MgZnPt3Si (R3m)

This crystal was built from Mg2Pt3Si (R-3m) by replacing 50% of the Mg by Zn in an ordered pattern.

Our DFT code relaxed the cell in r2SCAN, with our DFT code's soft PAW datasets, plane waves to 500 eV, Gaussian smearing of 0.1 eV. A copy was also relaxed with the hybrid HSE06 (our DFT code) and the machine-learned potential PET-OMAD-S.

Computing times, on virtual CPUs of a shared AMD EPYC server
Method | k-points | One run
r2SCAN (our DFT code) | 9×9×9 | 60 s on 1 CPU
r2SCAN (VASP) | 9×9×9 | not given
v2-sregTM (VASP) | 9×9×9 | not given
r2SCAN+D3(BJ) (our DFT code) | 9×9×9 | 35 s on 1 CPU
HSE06 (our DFT code) | 9×9×9 | 52 s on 8 CPUs
PET-OMAD-S | n/a | under 1 s on 1 CPU
One run is the wall time to compute the 6-atom cell from scratch, at fixed geometry with those k-points, plus any analysis of its bands, orbitals and charges, which differs between methods.

HSE06 tends to make a metal's bands too wide and its moments too large, so a GGA is often nearer to measurement. The density of states is a broadened average over interpolated bands, and can be 20% or more from the value at the Fermi level itself.

Method | Formation energy (eV/atom) | Volume per atom (Å³) | Bulk modulus (GPa) | Density of states at E_F (states/eV per atom)
r2SCAN | −0.677 | 15.70 | n/a | 0.17
HSE06 | −0.793 | 15.69 | n/a | 0.14
PET-OMAD-S | −0.643 | 15.53 | 168 | n/a

It has no band gap in r2SCAN. It has none in HSE06 either. With 12×12×12 k-points in place of 9×9×9, r2SCAN gives a density of states at E_F of 0.21 states/eV per atom.

At 0 K, PET-OMAD-S finds it unstable, with imaginary vibration at the zone centre (down to 62i cm⁻¹).

The crystal is trigonal (R3m). Its primitive cell in POSCAR format:
MgZnPt3Si
1.0
2.7115 1.5655 3.6996
-2.7115 1.5655 3.6996
0 -3.131 3.6996
Mg Zn Si Pt
1 1 1 3
Direct
0.3789 0.3789 0.3789
0.6289 0.6289 0.6289
0.9981 0.9981 0.9981
0.9979 0.9979 0.4983
0.4983 0.9979 0.9979
0.9979 0.4983 0.9979